Relaxed structures from a DFT study of La on B's site in BP (F-43m); neutral, La relaxed off the site

They can include metastable forms, forms that only their symmetry keeps from distorting, and reference structures, such as a clean host or a free molecule. Many lattices were held, and may come from another functional.

A supercell with the defect (31 B, 1 La and 32 P atoms), relaxed in r2SCAN:
64
Lattice="0 9.0641 0 -9.0641 0 0 0 0 9.0641" pbc="T T T"
La -0.187 0.185 0.693
P -3.392 1.115 1.12
P -5.623 3.43 1.109
P -1.115 3.392 1.119
P -3.43 5.623 1.109
P -7.92 5.663 1.125
P -5.663 7.92 1.125
P -7.38 1.661 1.618
P -1.662 7.379 1.62
B -4.508 2.26 2.26
B -6.789 4.544 2.267
B -2.26 4.507 2.26
B -9.044 6.725 2.325
B -4.544 6.788 2.267
B -6.725 9.044 2.325
B -9.05 2.354 2.358
B -2.354 9.051 2.358
P -5.615 1.114 3.439
P -1.13 1.13 3.435
P -3.393 3.393 3.392
P -1.114 5.614 3.439
P -5.666 5.666 3.4
P -7.931 7.93 3.408
P -7.92 3.453 3.46
P -3.453 7.92 3.46
B -6.777 2.266 4.543
B -2.274 2.274 4.536
B -4.528 4.528 4.53
B -6.794 6.794 4.538
B -2.266 6.777 4.543
B -9.058 9.058 4.547
B -9.055 4.545 4.572
B -4.545 9.055 4.572
P -3.426 1.122 5.641
P -1.122 3.426 5.641
P -7.914 1.136 5.661
P -5.655 3.399 5.674
P -7.935 5.666 5.668
P -3.399 5.655 5.674
P -5.666 7.935 5.668
P -1.136 7.914 5.661
B -9.053 2.316 6.725
B -2.316 9.053 6.725
B -4.522 2.262 6.8
B -6.791 4.541 6.797
B -2.262 4.522 6.8
B -9.056 6.782 6.782
B -4.541 6.791 6.797
B -6.782 9.056 6.782
P -1.267 1.267 7.671
P -7.861 7.861 7.849
P -5.661 1.126 7.92
P -7.934 3.406 7.913
P -3.404 3.404 7.939
P -5.648 5.648 7.939
P -1.126 5.661 7.921
P -3.406 7.934 7.913
B -6.736 2.329 9.009
B -2.267 2.267 9.026
B -2.328 6.737 9.009
B -6.776 6.776 9.046
B -9.056 4.533 9.058
B -4.525 4.525 9.05
B -4.533 9.056 9.058

A supercell with the defect (107 B, 1 La and 108 P atoms), relaxed in r2SCAN:
216
Lattice="0 13.5962 0 -13.5962 0 0 0 0 13.5962" pbc="T T T"
B -9.061 0.005 0.001
B -6.798 6.797 0
B -9.054 9.053 -0.001
B -0.006 9.06 0
La -0.254 0.278 0.615
P -7.922 1.135 1.135
P -3.405 1.113 1.116
P -5.661 3.397 1.129
P -1.115 3.405 1.116
P -10.13 3.463 1.115
P -12.453 5.673 1.135
P -7.91 5.681 1.135
P -3.398 5.66 1.129
P -10.192 7.929 1.135
P -5.682 7.909 1.134
P -1.136 7.921 1.134
P -3.462 10.13 1.115
P -12.461 10.187 1.131
P -7.93 10.191 1.135
P -10.19 12.459 1.129
P -5.673 12.452 1.134
P -11.921 1.635 1.602
P -1.622 11.931 1.583
B -9.037 2.275 2.268
B -4.524 2.261 2.265
B -6.789 4.533 2.266
B -2.262 4.524 2.265
B -11.31 4.559 2.269
B -13.593 6.796 2.267
B -9.054 6.802 2.268
B -4.534 6.789 2.266
B -2.274 9.039 2.268
B -11.33 9.059 2.269
B -6.802 9.055 2.268
B -13.581 11.24 2.343
B -9.06 11.329 2.269
B -4.556 11.31 2.268
B -11.244 13.577 2.342
B -6.796 13.593 2.266
B -13.573 2.363 2.362
B -2.36 13.57 2.358
P -5.665 1.125 3.404
P -1.126 1.126 3.434
P -7.918 3.403 3.403
P -3.396 3.395 3.396
P -10.184 5.676 3.406
P -5.662 5.661 3.401
P -1.127 5.664 3.404
P -12.462 7.923 3.409
P -7.931 7.931 3.404
P -3.404 7.918 3.402
P -10.196 10.195 3.399
P -5.676 10.184 3.405
P -12.464 12.462 3.412
P -7.924 12.461 3.408
P -10.128 1.124 3.458
P -12.444 3.465 3.465
P -1.124 10.128 3.459
P -3.462 12.443 3.462
B -6.79 2.267 4.533
B -2.272 2.272 4.539
B -9.056 4.534 4.533
B -4.529 4.529 4.531
B -11.322 6.801 4.538
B -6.796 6.796 4.532
B -2.267 6.791 4.534
B -9.064 9.064 4.535
B -4.534 9.056 4.532
B -11.323 11.323 4.537
B -6.801 11.323 4.537
B -11.309 2.272 4.557
B -13.589 4.573 4.573
B -13.594 9.018 4.576
B -2.27 11.31 4.556
B -13.589 13.59 4.552
B -9.018 13.594 4.575
B -4.571 13.589 4.572
P -12.453 1.137 5.676
P -7.91 1.133 5.684
P -3.408 1.127 5.671
P -10.183 3.405 5.678
P -5.662 3.399 5.664
P -1.128 3.407 5.671
P -12.457 5.687 5.688
P -7.928 5.666 5.667
P -3.4 5.661 5.663
P -10.195 7.934 5.67
P -5.667 7.927 5.667
P -1.134 7.908 5.684
P -12.463 10.187 5.673
P -7.935 10.194 5.669
P -3.406 10.182 5.677
P -10.188 12.462 5.673
P -5.687 12.457 5.687
P -1.137 12.452 5.676
B -13.594 2.269 6.798
B -9.052 2.269 6.803
B -4.535 2.268 6.797
B -11.322 4.54 6.801
B -6.795 4.532 6.797
B -2.268 4.535 6.797
B -13.595 6.804 6.81
B -9.062 6.799 6.799
B -4.532 6.795 6.797
B -11.326 9.065 6.804
B -6.8 9.061 6.799
B -2.269 9.051 6.802
B -13.594 11.324 6.802
B -9.065 11.326 6.804
B -4.54 11.322 6.8
B -11.324 13.594 6.802
B -6.805 13.594 6.809
B -2.269 13.594 6.798
P -10.188 1.134 7.928
P -5.68 1.132 7.918
P -1.135 1.134 7.925
P -12.459 3.408 7.924
P -7.927 3.402 7.934
P -3.404 3.402 7.923
P -10.193 5.669 7.935
P -5.665 5.664 7.93
P -1.133 5.679 7.918
P -12.464 7.932 7.932
P -7.932 7.931 7.933
P -3.403 7.926 7.934
P -10.197 10.196 7.936
P -5.67 10.192 7.935
P -1.136 10.187 7.927
P -12.462 12.46 7.931
P -7.934 12.463 7.933
P -3.409 12.458 7.924
B -2.272 2.272 9.045
B -13.594 4.567 9.028
B -4.568 13.594 9.027
B -9.055 -0.001 9.057
B -0.002 0 9.056
B -11.323 2.27 9.052
B -6.797 2.268 9.061
B -9.06 4.535 9.064
B -4.532 4.531 9.06
B -11.326 6.805 9.063
B -6.798 6.798 9.063
B -2.268 6.797 9.061
B -9.065 9.065 9.065
B -4.536 9.06 9.064
B 0 9.054 9.056
B -11.331 11.33 9.065
B -6.806 11.326 9.063
B -2.271 11.322 9.052
P -3.452 1.125 10.135
P -1.127 3.45 10.135
P -12.456 1.138 10.176
P -7.929 1.134 10.194
P -10.193 3.4 10.194
P -5.667 3.401 10.192
P -12.461 5.674 10.189
P -7.931 5.667 10.197
P -3.403 5.666 10.191
P -10.197 7.935 10.197
P -5.668 7.929 10.197
P -1.136 7.927 10.193
P -12.472 10.183 10.182
P -7.937 10.195 10.197
P -3.402 10.192 10.194
P -10.186 12.47 10.184
P -5.676 12.459 10.189
P -1.14 12.453 10.176
B -13.583 2.342 11.228
B -2.344 13.579 11.228
B -11.312 0.002 11.304
B -9.057 2.271 11.328
B -4.539 2.263 11.317
B -11.322 4.542 11.322
B -6.795 4.534 11.325
B -2.263 4.539 11.317
B -13.594 6.8 11.327
B -9.062 6.804 11.326
B -4.535 6.794 11.324
B -11.331 9.066 11.329
B -6.805 9.062 11.326
B -2.272 9.055 11.327
B -9.067 11.331 11.33
B -4.544 11.322 11.321
B -0.004 11.308 11.302
B -6.801 13.594 11.327
P -1.33 1.325 12.131
P -12.464 3.412 12.444
P -12.398 12.389 12.377
P -3.415 12.461 12.443
P -10.189 1.133 12.454
P -5.668 1.132 12.456
P -7.922 3.407 12.462
P -3.422 3.421 12.453
P -10.187 5.675 12.462
P -5.672 5.67 12.461
P -1.133 5.667 12.456
P -12.463 7.933 12.462
P -7.927 7.926 12.465
P -3.41 7.92 12.462
P -10.183 10.181 12.469
P -5.676 10.185 12.461
P -1.136 10.186 12.452
P -7.934 12.462 12.462
B -2.291 2.29 13.549
B -2.355 11.243 13.549
B -6.793 2.266 13.593
B -11.244 2.354 13.551
B -13.584 4.542 13.587
B -4.543 4.543 13.589
B -9.016 4.578 13.592
B -11.325 6.803 13.594
B -2.266 6.793 13.593
B -4.579 9.015 13.591
B -11.312 11.309 13.585
B -6.803 11.325 13.594
B -4.541 13.583 13.586

A supercell with the defect (31 B, 1 La and 32 P atoms), relaxed in HSE06 with r2SCAN's correction to the forces for the k-mesh:
64
Lattice="0 9.0329 0 -9.0329 0 0 0 0 9.0329" pbc="T T T"
La -0.222 0.222 0.699
P -3.385 1.109 1.112
P -5.607 3.418 1.099
P -1.115 3.381 1.112
P -7.895 5.643 1.117
P -3.423 5.602 1.099
P -5.647 7.889 1.118
P -7.351 1.662 1.622
P -1.666 7.346 1.622
B -4.495 2.254 2.244
B -2.253 4.497 2.244
B -9.024 2.35 2.348
B -6.766 4.528 2.252
B -9.008 6.708 2.308
B -4.527 6.767 2.252
B -6.707 9.009 2.308
B -2.348 9.023 2.348
P -5.6 1.106 3.421
P -1.131 1.126 3.426
P -7.896 3.442 3.448
P -3.386 3.382 3.376
P -5.65 5.645 3.385
P -1.111 5.595 3.422
P -7.907 7.902 3.394
P -3.447 7.89 3.448
B -6.755 2.257 4.519
B -2.269 2.27 4.515
B -4.514 4.514 4.508
B -6.772 6.773 4.517
B -2.256 6.755 4.519
B -9.028 9.028 4.526
B -9.025 4.535 4.552
B -4.534 9.024 4.552
P -7.89 1.131 5.639
P -3.42 1.119 5.617
P -1.123 3.416 5.617
P -7.911 5.65 5.65
P -5.654 7.907 5.649
P -1.135 7.885 5.639
P -5.64 3.385 5.65
P -3.39 5.635 5.65
B -9.02 2.314 6.691
B -2.313 9.02 6.691
B -4.508 2.255 6.772
B -6.769 4.527 6.766
B -2.255 4.509 6.772
B -9.026 6.766 6.76
B -4.526 6.77 6.766
B -6.765 9.027 6.759
P -1.266 1.262 7.628
P -7.849 7.844 7.839
P -5.647 1.121 7.891
P -7.911 3.395 7.881
P -3.395 3.39 7.907
P -5.632 5.627 7.906
P -1.126 5.643 7.891
P -3.399 7.907 7.882
B -6.718 2.322 8.972
B -2.259 2.259 8.987
B -9.026 4.52 9.021
B -4.51 4.511 9.011
B -2.321 6.719 8.972
B -6.753 6.753 9.008
B -4.52 9.026 9.021

A supercell with the defect (31 B, 1 La and 32 P atoms), relaxed in PBEsol with r2SCAN's correction to the forces for the k-mesh:
64
Lattice="0 9.0421 0 -9.0421 0 0 0 0 9.0421" pbc="T T T"
La -0.213 0.216 0.73
P -3.386 1.109 1.112
P -5.614 3.42 1.102
P -1.116 3.382 1.112
P -7.903 5.65 1.117
P -3.427 5.608 1.101
P -5.654 7.897 1.116
P -7.351 1.677 1.632
P -1.679 7.349 1.63
B -4.498 2.256 2.245
B -2.256 4.501 2.244
B -6.774 4.535 2.254
B -9.018 6.72 2.304
B -4.533 6.774 2.253
B -6.719 9.02 2.304
B -9.035 2.354 2.35
B -2.351 9.036 2.35
P -5.605 1.11 3.422
P -1.133 1.13 3.429
P -3.39 3.386 3.379
P -1.115 5.601 3.423
P -5.657 5.652 3.388
P -7.916 7.912 3.394
P -7.9 3.449 3.453
P -3.452 7.895 3.452
B -6.759 2.261 4.522
B -2.272 2.273 4.52
B -4.519 4.519 4.511
B -6.779 6.781 4.519
B -2.259 6.76 4.523
B -9.037 9.039 4.53
B -9.032 4.541 4.559
B -4.54 9.033 4.556
P -7.896 1.132 5.643
P -3.424 1.122 5.623
P -1.126 3.418 5.624
P -1.137 7.892 5.643
P -5.645 3.39 5.656
P -3.395 5.639 5.656
P -7.919 5.659 5.656
P -5.662 7.913 5.654
B -9.029 2.313 6.699
B -2.315 9.028 6.698
B -4.512 2.258 6.779
B -6.777 4.532 6.772
B -2.257 4.513 6.779
B -9.036 6.777 6.768
B -4.532 6.776 6.772
B -6.774 9.036 6.766
P -1.253 1.246 7.645
P -5.654 1.121 7.898
P -7.921 3.398 7.887
P -3.393 3.388 7.916
P -5.638 5.631 7.912
P -1.127 5.65 7.898
P -7.863 7.86 7.854
P -3.404 7.915 7.887
B -6.731 2.32 8.977
B -2.251 2.252 8.999
B -9.036 4.525 9.029
B -4.513 4.511 9.015
B -2.322 6.731 8.977
B -6.761 6.761 9.016
B -4.525 9.035 9.028
